Relaxed structures: TiNb2MoN4

One point defect at a time was put into TiNb2MoN4: Mo-on-Nb antisite (site 2 of 2); Nb-on-Mo antisite. The perfect cell has 32 atoms. Its lattice was held, and the atoms relaxed.

TiNb2MoN4 (P3m1), relaxed in PBE (Quantum ESPRESSO):
{"group": "P3m1", "cell": {"a": 2.912, "c": 11.364}, "sites": [["Mo", "1a", 0, 0, 0.7552], ["N", "1b", "1/3", "2/3", 0.1184], ["N", "1b", "1/3", "2/3", 0.3706], ["N", "1c", "2/3", "1/3", 0.6358], ["N", "1c", "2/3", "1/3", 0.876], ["Nb", "1a", 0, 0, 0.2446], ["Nb", "1a", 0, 0, 0.5005], ["Ti", "1a", 0, 0, 0.9988]]}

A neutral Mo-on-Nb antisite (site 2 of 2) in TiNb2MoN4 (P3m1), 32-atom cell, relaxed in r2SCAN (VASP):
{"group": "P3m1", "cell": {"a": 5.814, "c": 11.332}, "sites": [["Mo", "1a", 0, 0, 0.2457], ["Mo", "1a", 0, 0, 0.499], ["Mo", "3d", 0.5003, 0.0005, 0.2451], ["N", "1b", "1/3", "2/3", 0.6297], ["N", "1b", "1/3", "2/3", 0.882], ["N", "1c", "2/3", "1/3", 0.1227], ["N", "1c", "2/3", "1/3", 0.3649], ["N", "3d", 0.1664, 0.3327, 0.365], ["N", "3d", 0.1664, 0.3329, 0.1232], ["N", "3d", 0.3326, 0.1663, 0.6284], ["N", "3d", 0.3327, 0.1663, 0.8818], ["Nb", "1a", 0, 0, 0.7547], ["Nb", "3d", 0.0006, 0.5003, 0.7552], ["Nb", "3d", 0.5006, 0.0011, 0.4996], ["Ti", "1a", 0, 0, 0.0013], ["Ti", "3d", 0.0003, 0.5002, 0.0016]]}

A neutral Mo-on-Nb antisite (site 2 of 2) in TiNb2MoN4 (P3m1), 32-atom cell, relaxed in PBE (Quantum ESPRESSO):
{"group": "P3m1", "cell": {"a": 5.824, "c": 11.364}, "sites": [["Mo", "1a", 0, 0, 0.246], ["Mo", "1a", 0, 0, 0.4989], ["Mo", "3d", 0.5003, 0.0005, 0.2454], ["N", "1b", "1/3", "2/3", 0.6291], ["N", "1b", "1/3", "2/3", 0.881], ["N", "1c", "2/3", "1/3", 0.1242], ["N", "1c", "2/3", "1/3", 0.3652], ["N", "3d", 0.1661, 0.3323, 0.3655], ["N", "3d", 0.1665, 0.333, 0.1247], ["N", "3d", 0.332, 0.166, 0.6278], ["N", "3d", 0.3327, 0.1664, 0.8809], ["Nb", "1a", 0, 0, 0.7545], ["Nb", "3d", 0.0006, 0.5003, 0.7549], ["Nb", "3d", 0.5003, 0.0006, 0.4994], ["Ti", "1a", 0, 0, 0.0013], ["Ti", "3d", 0.0003, 0.5002, 0.0014]]}

A neutral Nb-on-Mo antisite in TiNb2MoN4 (P3m1), 32-atom cell, relaxed in r2SCAN (VASP):
{"group": "P3m1", "cell": {"a": 5.814, "c": 11.332}, "sites": [["Mo", "3d", 0.5, 0.0001, 0.2443], ["N", "1b", "1/3", "2/3", 0.6301], ["N", "1b", "1/3", "2/3", 0.8827], ["N", "1c", "2/3", "1/3", 0.1228], ["N", "1c", "2/3", "1/3", 0.3636], ["N", "3d", 0.1672, 0.3343, 0.1222], ["N", "3d", 0.1675, 0.3349, 0.3642], ["N", "3d", 0.3332, 0.1666, 0.8827], ["N", "3d", 0.3336, 0.1668, 0.6302], ["Nb", "1a", 0, 0, 0.2446], ["Nb", "1a", 0, 0, 0.5003], ["Nb", "1a", 0, 0, 0.7555], ["Nb", "3d", 0.0001, 0.5, 0.7556], ["Nb", "3d", 0.5005, 0.001, 0.4998], ["Ti", "1a", 0, 0, 0.9998], ["Ti", "3d", 0.5, 0, 0.0011]]}

A neutral Nb-on-Mo antisite in TiNb2MoN4 (P3m1), 32-atom cell, relaxed in PBE (Quantum ESPRESSO):
{"group": "P3m1", "cell": {"a": 5.824, "c": 11.364}, "sites": [["Mo", "3d", 0.3333, 0.1667, 0.2446], ["N", "1a", 0, 0, 0.1244], ["N", "1a", 0, 0, 0.3639], ["N", "1c", "2/3", "1/3", 0.6297], ["N", "1c", "2/3", "1/3", 0.8817], ["N", "3d", 0.1666, 0.3331, 0.6296], ["N", "3d", 0.1667, 0.3334, 0.8817], ["N", "3d", 0.5008, 0.0016, 0.1234], ["N", "3d", 0.5009, 0.0018, 0.3646], ["Nb", "1b", "1/3", "2/3", 0.2448], ["Nb", "1b", "1/3", "2/3", 0.5002], ["Nb", "1b", "1/3", "2/3", 0.7553], ["Nb", "3d", 0.333, 0.1665, 0.4997], ["Nb", "3d", 0.3334, 0.1667, 0.7554], ["Ti", "1b", "1/3", "2/3", 0.9998], ["Ti", "3d", 0.3335, 0.1667, 0.001]]}
